Li6BiSb (C2/m)

This crystal was modelled from Fr3Bi (P63/mmc; itself a constructed crystal) by replacing Fr by Li, then replacing 50% of the Bi by Sb in an ordered pattern.

VASP relaxed the cell in PBEsol, with PBE PAW potentials (Li_sv, Sb, Bi_d), a 520 eV cutoff, Gaussian smearing of 0.1 eV. That geometry also served for the hybrid HSE06 (VASP).

Computing times, on virtual CPUs of a shared Intel Xeon server
Method | k-points | One run
PBEsol (VASP) | 7×7×7 | 3.1 min on 12 CPUs
HSE06 (VASP) | 4×4×4 | 35 min on 16 CPUs
One run is the wall time to compute the 16-atom cell from scratch, at fixed geometry with those k-points, plus any analysis of its bands, orbitals and charges, which differs between methods. Semilocal runs correct the energies, forces and stresses of HSE06 (VASP) for a coarse k-mesh, and a single run's time leaves them out.

Spin-orbit coupling is left out of the properties listed below, though the crystal holds Bi and Sb. The HSE06 k-mesh is coarse, which can put its gap about 0.05 eV off.

The crystal is monoclinic (C2/m). Its primitive cell in extended XYZ format, in Å:
16
Lattice="-4.6917 0 0 0 8.1266 -0.0013 -2.3459 -4.0619 -8.341" pbc="T T T"
Bi -2.346 -1.357 -6.249
Bi -2.346 1.359 -2.092
Sb -4.692 2.716 -6.264
Sb -4.692 5.412 -2.079
Li -2.346 4.041 -6.264
Li -4.692 0.026 -6.248
Li -2.346 4.087 -2.079
Li -4.692 -0.025 -2.094
Li -2.346 -1.372 -3.417
Li -4.692 2.727 -3.461
Li -4.692 5.401 -4.882
Li -2.346 1.374 -4.924
Li -4.692 -2.731 -7.596
Li -2.346 1.378 -7.624
Li -2.346 6.75 -0.719
Li -4.692 2.732 -0.746

Property | PBEsol | HSE06
Band gap (eV) | 0.35 | 0.84
Formation energy (eV/atom) | −0.595 | n/a
Volume per atom (Å³) | 19.88 | n/a
Harmonic-mean electron mass (m_e) | 0.273 | n/a

In PBEsol the gap is indirect; the valence edge is mainly Bi p and Sb p; the conduction edge is mainly Li p. Local-orbital PBEsol+D3(BJ) in the program GPAW disagrees on the band gap, giving 1.15 eV. r2SCAN in the program VASP has no result, as its relaxation didn't settle in 14 steps.

A sample of this composition has been made, with a cell that fits Fm-3m (Leonova et al., 2001).

At 0 K, the machine-learned potential SevenNet-l3i5 finds no imaginary vibration in a supercell of 64 atoms.